Trigonal Li5AgI6 from first principles

Li5AgI6 was derived from AgI (P63mc) by replacing 83.3% of the Ag by Li in an ordered pattern.

How was it computed?
We optimised the atoms and lattice with plane-wave PBEsol in VASP, keeping the symmetry. We then ran the hybrid HSE06@PBE (GPAW) on the result.

Computing times, on virtual CPUs of a shared Intel Xeon server
Method | k-points | One run
PBEsol (VASP) | 3×4×4 | not given
HSE06@PBE (GPAW) | 2×2×2 | 55 s on 2 CPUs
One run is the wall time to compute the 12-atom cell from scratch, at fixed geometry with those k-points, plus any analysis of its bands, orbitals and charges, which differs between methods.

Spin-orbit coupling is left out of the properties listed below, though the crystal holds I. The formation energy's elemental references include the I2 molecule.

Where are the atoms?
The crystal is trigonal, P31m (No. 157), with a = 7.791 Å, c = 7.313 Å. Its sites are Li 3c (0, 0.6650, 0.000), 2b (1/3, 2/3, 0.503); Ag 1a (0, 0, 0.504); I 3c (0, 0.6616, 0.376), 1a (0, 0, 0.886), 2b (1/3, 2/3, 0.878). Li has 4 I at 2.74 to 2.75 Å; Ag has 4 I at 2.79 to 2.80 Å.

What does the calculation predict?
Property | Method and value
Band gap (eV) | PBEsol gives 3.44, HSE06@PBE gives 4.63
Formation energy (eV/atom) | PBEsol gives −1.198
Volume per atom (Å³) | PBEsol gives 32.04
Mean static permittivity | PBEsol gives 5.2
Bulk modulus (GPa) | PBEsol gives 18
Harmonic-mean electron mass (m_e) | PBEsol gives 0.333
Harmonic-mean hole mass (m_e) | PBEsol gives 0.99
Mean electronic permittivity | PBEsol gives 3.57
Shear modulus (GPa) | PBEsol gives 5
Debye temperature from elasticity (K) | PBEsol gives 117

In PBEsol the gap is direct in this ordered cell; the valence edge is mainly I p and Ag d; the conduction edge is mainly I s and Ag s.

What is known of its stability?
At 0 K, PBEsol finds no imaginary vibration at the zone centre.